Relaxed structures: Sn5Ge2Si3

One point defect at a time was put into Sn5Ge2Si3: Ge vacancy (site 1 of 2); Ge vacancy (site 2 of 2); Sn-on-Ge antisite (site 2 of 2). The perfect cell has 30 atoms. Its lattice was held, and the atoms relaxed.

A neutral Ge vacancy (site 1 of 2) in Sn5Ge2Si3 (Imm2), 30-atom cell, relaxed in r2SCAN:
29
Lattice="4.253 4.276 0 8.506 -4.276 0 -2.1265 -2.138 -15.2331" pbc="T T T"
Sn -0.062 -2.211 -14.19
Sn 4.111 -2.198 -14.207
Sn 8.497 -2.226 -14.212
Sn 6.306 -2.214 -12.469
Sn 2.082 1.51 -12.363
Sn 2.032 -1.639 -12.343
Sn 6.503 -4.544 -10.77
Sn 6.106 0.119 -10.772
Sn 3.639 -0.171 -9.184
Sn 0.46 0.002 -9.175
Sn 8.43 -0.08 -9.027
Ge 4.181 -2.197 -7.489
Ge 8.429 -2.24 -7.489
Sn 4.176 2.051 -7.51
Ge 6.304 -2.215 -6.137
Ge 2.151 -2.261 -6.035
Ge 10.458 -2.171 -6.035
Sn 2.051 -0.077 -4.511
Sn 6.332 -0.111 -4.499
Sn 10.531 -0.044 -4.5
Si 8.419 -4.353 -2.99
Si 4.19 -0.074 -2.991
Si 8.432 -0.076 -2.97
Si 4.182 -2.221 -1.743
Si 8.428 -2.207 -1.742
Si 4.179 2.063 -1.726
Si 6.304 -2.211 -0.475
Si 10.523 -2.224 -0.488
Si 6.342 2.075 -0.486

A neutral Ge vacancy (site 1 of 2) in Sn5Ge2Si3 (Imm2), 30-atom cell, relaxed in PBEsol:
29
Lattice="4.2277 4.2794 0 8.4555 -4.2794 0 -2.1139 -2.1397 -15.1624" pbc="T T T"
Sn -0.077 -2.216 -14.086
Sn 4.012 -2.202 -14.137
Sn 8.526 -2.231 -14.135
Sn 6.268 -2.217 -12.452
Sn 2.003 -1.634 -12.147
Sn 2.077 1.475 -12.142
Sn 6.436 -4.505 -10.729
Sn 6.099 0.071 -10.728
Sn 3.606 -0.182 -9.237
Sn 0.475 0.031 -9.238
Sn 8.382 -0.075 -8.969
Sn 4.155 2.064 -7.557
Ge 8.385 -2.266 -7.473
Ge 4.151 -2.164 -7.472
Ge 6.268 -2.216 -6.121
Ge 2.12 -2.254 -6.031
Ge 10.415 -2.176 -6.031
Sn 2.04 -0.076 -4.493
Sn 6.291 -0.109 -4.486
Sn 10.472 -0.042 -4.485
Si 8.37 -4.35 -2.963
Si 4.166 -0.082 -2.963
Si 8.382 -0.076 -2.95
Si 4.154 -2.23 -1.726
Si 8.382 -2.202 -1.726
Si 4.154 2.063 -1.719
Si 6.268 -2.217 -0.468
Si 10.476 -2.232 -0.471
Si 6.287 2.079 -0.472

A neutral Ge vacancy (site 2 of 2) in Sn5Ge2Si3 (Imm2), 30-atom cell, relaxed in r2SCAN:
29
Lattice="4.253 4.276 0 8.506 -4.276 0 -2.1265 -2.138 -15.2331" pbc="T T T"
Sn 0.011 -2.134 -14.172
Sn 4.253 -2.138 -14.179
Sn 8.495 -2.142 -14.172
Sn 6.369 -2.17 -12.346
Sn 2.137 -2.106 -12.346
Sn 2.127 2.138 -12.347
Sn 6.38 0 -10.625
Sn 6.416 -4.286 -10.544
Sn 2.09 0.01 -10.544
Sn 8.491 -0.131 -8.75
Sn 4.268 0.131 -8.75
Sn 0 0 -8.593
Ge 4.253 -2.138 -7.378
Ge 8.624 -2.127 -6.964
Ge 4.135 2.127 -6.964
Ge 6.334 -2.199 -5.998
Ge 2.172 -2.077 -5.998
Sn 10.6 -0.239 -4.58
Sn 2.159 0.239 -4.58
Sn 6.38 0 -4.416
Si 0 0 -3.033
Si 4.233 0.048 -2.955
Si 8.526 -0.048 -2.955
Si 8.477 -2.162 -1.719
Si 4.253 -2.138 -1.736
Si 4.282 2.162 -1.719
Si 6.363 -2.142 -0.45
Si 2.127 2.138 -0.466
Si 6.396 2.142 -0.45

A neutral Ge vacancy (site 2 of 2) in Sn5Ge2Si3 (Imm2), 30-atom cell, relaxed in PBEsol:
29
Lattice="4.2277 4.2794 0 8.4555 -4.2794 0 -2.1139 -2.1397 -15.1624" pbc="T T T"
Sn 0.015 -2.139 -14.129
Sn 4.228 -2.14 -14.141
Sn 8.441 -2.14 -14.129
Sn 6.326 -2.168 -12.284
Sn 2.13 -2.111 -12.284
Sn 2.114 2.14 -12.285
Sn 6.342 0 -10.554
Sn 6.406 -4.286 -10.482
Sn 2.049 0.007 -10.482
Sn 8.457 -0.17 -8.679
Sn 4.226 0.17 -8.679
Sn 0 0 -8.476
Ge 4.228 -2.14 -7.356
Ge 8.681 -2.123 -6.822
Ge 4.002 2.123 -6.822
Ge 6.317 -2.194 -5.974
Ge 2.138 -2.085 -5.974
Sn 10.535 -0.272 -4.614
Sn 2.149 0.272 -4.614
Sn 6.342 0 -4.391
Si 0 0 -3.052
Si 8.493 -0.051 -2.951
Si 4.191 0.051 -2.951
Si 4.228 -2.14 -1.756
Si 8.428 -2.17 -1.74
Si 4.255 2.17 -1.74
Si 6.324 -2.143 -0.476
Si 2.114 2.14 -0.488
Si 6.359 2.143 -0.476

A neutral Sn-on-Ge antisite (site 2 of 2) in Sn5Ge2Si3 (Imm2), 30-atom cell, relaxed in r2SCAN:
30
Lattice="4.253 4.276 0 8.506 -4.276 0 -2.1265 -2.138 -15.2331" pbc="T T T"
Sn -0.004 -2.13 -14.151
Sn 8.51 -2.146 -14.151
Sn 4.253 -2.138 -14.145
Sn 6.386 -2.158 -12.382
Sn 2.12 -2.118 -12.382
Sn 2.127 2.138 -12.388
Sn 6.38 0 -10.675
Sn 6.357 -4.295 -10.635
Sn 2.149 0.019 -10.635
Sn 0 0 -8.906
Sn 4.287 -0.022 -8.873
Sn 8.472 0.022 -8.873
Ge 8.383 -2.14 -7.378
Ge 4.376 2.14 -7.378
Ge 4.253 -2.138 -7.289
Sn 2.127 2.138 -5.967
Ge 2.155 -2.153 -5.934
Ge 6.351 -2.123 -5.934
Sn 6.38 0 -4.381
Sn 2.125 -0.084 -4.311
Sn 10.634 0.084 -4.311
Si 0 0 -2.824
Si 4.266 -0.014 -2.846
Si 8.493 0.014 -2.846
Si 4.253 -2.138 -1.616
Si 8.514 -2.132 -1.625
Si 4.245 2.132 -1.625
Si 6.383 -2.142 -0.394
Si 2.127 2.138 -0.4
Si 6.376 2.142 -0.394

A neutral Sn-on-Ge antisite (site 2 of 2) in Sn5Ge2Si3 (Imm2), 30-atom cell, relaxed in PBEsol:
30
Lattice="4.2277 4.2794 0 8.4555 -4.2794 0 -2.1139 -2.1397 -15.1624" pbc="T T T"
Sn -0.005 -2.131 -14.111
Sn 4.228 -2.14 -14.108
Sn 8.46 -2.148 -14.111
Sn 6.347 -2.163 -12.336
Sn 2.108 -2.117 -12.336
Sn 2.114 2.14 -12.338
Sn 6.316 -4.299 -10.594
Sn 2.14 0.02 -10.594
Sn 6.342 0 -10.641
Sn 0 0 -8.859
Sn 4.265 -0.024 -8.825
Sn 8.418 0.024 -8.825
Ge 8.333 -2.141 -7.338
Ge 4.35 2.141 -7.338
Ge 4.228 -2.14 -7.245
Ge 2.141 -2.153 -5.89
Ge 6.315 -2.126 -5.89
Sn 2.114 2.14 -5.922
Sn 2.112 -0.084 -4.272
Sn 6.342 0 -4.346
Sn 10.571 0.084 -4.272
Si 0 0 -2.787
Si 4.243 -0.014 -2.812
Si 8.44 0.014 -2.812
Si 4.228 -2.14 -1.613
Si 8.463 -2.132 -1.621
Si 4.22 2.132 -1.621
Si 6.345 -2.145 -0.411
Si 2.114 2.14 -0.415
Si 6.338 2.145 -0.411
